Relaxed structures: ZnSnO3

In ZnSnO3, one Zn atom in 8 was replaced by Cu, Ga or Au. All runs used one cell of 40 atoms, in which the atoms and the lattice relaxed.

Cu substituting for Zn in ZnSnO3 (R3c), 1 in 8, spin-polarized, relaxed in PBEsol (VASP):
{"group": "R3", "cell": {"a": 10.565, "c": 14.023}, "sites": [["Cu", "3a", 0, 0, 0.2935], ["O", "9b", 0.0034, 0.1524, 0.4031], ["O", "9b", 0.0036, 0.3511, 0.903], ["O", "9b", 0.0047, 0.6536, 0.4036], ["O", "9b", 0.0052, 0.8514, 0.9037], ["O", "9b", 0.0128, 0.1846, 0.7371], ["O", "9b", 0.0138, 0.8306, 0.2367], ["O", "9b", 0.1706, 0.6838, 0.2368], ["O", "9b", 0.1708, 0.486, 0.7361], ["Sn", "3a", 0, 0, 0.0024], ["Sn", "3a", 0, 0, 0.5031], ["Sn", "9b", 0.0003, 0.5002, 0.0018], ["Sn", "9b", 0.167, 0.3342, 0.8358], ["Zn", "3a", 0, 0, 0.785], ["Zn", "9b", 0.0012, 0.5009, 0.7853], ["Zn", "9b", 0.167, 0.3341, 0.6186]]}

Ga substituting for Zn in ZnSnO3 (R3c), 1 in 8, relaxed in PBEsol (VASP):
{"group": "R3", "cell": {"a": 10.594, "c": 14.1}, "sites": [["Ga", "3a", 0, 0, 0.297], ["O", "9b", 0.0014, 0.6525, 0.4051], ["O", "9b", 0.0025, 0.3542, 0.9009], ["O", "9b", 0.0061, 0.8512, 0.9033], ["O", "9b", 0.0064, 0.1485, 0.4009], ["O", "9b", 0.0083, 0.8362, 0.2418], ["O", "9b", 0.0136, 0.1843, 0.7364], ["O", "9b", 0.1662, 0.6826, 0.2362], ["O", "9b", 0.1692, 0.4861, 0.7354], ["Sn", "3a", 0, 0, 0.0016], ["Sn", "3a", 0, 0, 0.5088], ["Sn", "9b", 0.1659, 0.8303, 0.3357], ["Sn", "9b", 0.1668, 0.3352, 0.8353], ["Zn", "3a", 0, 0, 0.7865], ["Zn", "9b", 0.1659, 0.3365, 0.6183], ["Zn", "9b", 0.166, 0.3366, 0.1156]]}

Au substituting for Zn in ZnSnO3 (R3c), 1 in 8, spin-polarized, relaxed in PBEsol (VASP):
{"group": "R3", "cell": {"a": 10.647, "c": 14.069}, "sites": [["Au", "3a", 0, 0, 0.2816], ["O", "9b", 0.0049, 0.8526, 0.9049], ["O", "9b", 0.0052, 0.3485, 0.9063], ["O", "9b", 0.0064, 0.161, 0.4078], ["O", "9b", 0.0077, 0.6539, 0.402], ["O", "9b", 0.0133, 0.1824, 0.7379], ["O", "9b", 0.0181, 0.8154, 0.2323], ["O", "9b", 0.1721, 0.4871, 0.7391], ["O", "9b", 0.1735, 0.6832, 0.2375], ["Sn", "3a", 0, 0, 0.0042], ["Sn", "3a", 0, 0, 0.5013], ["Sn", "9b", 0.0037, 0.5005, 0.5013], ["Sn", "9b", 0.1674, 0.3381, 0.3352], ["Zn", "3a", 0, 0, 0.7874], ["Zn", "9b", 0.0024, 0.5047, 0.7838], ["Zn", "9b", 0.1646, 0.8308, 0.6166]]}
